Relaxed structures: Ge

The amount of P in Ge was varied, by putting it in place of one Ge atom (site 1 of 2) in cells of 32 and 8 atoms. In each cell the atoms and the lattice relaxed.

P substituting for Ge (site 1 of 2) in Ge (P63/mmc), 3.12% P, relaxed in PBE (GPAW):
{"group": "P3m1", "cell": {"a": 8.17, "c": 13.276}, "sites": [["Ge", "1a", 0, 0, 0.0928], ["Ge", "1a", 0, 0, 0.59], ["Ge", "1a", 0, 0, 0.9061], ["Ge", "1b", "1/3", "2/3", 0.6565], ["Ge", "1b", "1/3", "2/3", 0.8458], ["Ge", "1c", "2/3", "1/3", 0.1543], ["Ge", "1c", "2/3", "1/3", 0.3434], ["Ge", "3d", 0.0001, 0.5001, 0.9056], ["Ge", "3d", 0.0006, 0.5003, 0.595], ["Ge", "3d", 0.1659, 0.3318, 0.1548], ["Ge", "3d", 0.1662, 0.3325, 0.3453], ["Ge", "3d", 0.332, 0.166, 0.8446], ["Ge", "3d", 0.3338, 0.1669, 0.6541], ["Ge", "3d", 0.5002, 0.0003, 0.0935], ["Ge", "3d", 0.5021, 0.0042, 0.4089], ["P", "1a", 0, 0, 0.4058]]}

P substituting for Ge (site 1 of 2) in Ge (P63/mmc), 12.5% P, relaxed in PBE (GPAW):
8
Lattice="4.1212 0 0 -2.0606 3.5691 0 0 0 12.865" pbc="T T T"
Ge 0 0 1.28
Ge 0 2.379 2.063
Ge 0 2.379 4.583
P 0 0 5.175
Ge 0 0 7.548
Ge 2.061 1.19 8.318
Ge 2.061 1.19 10.844
Ge 0 0 11.649
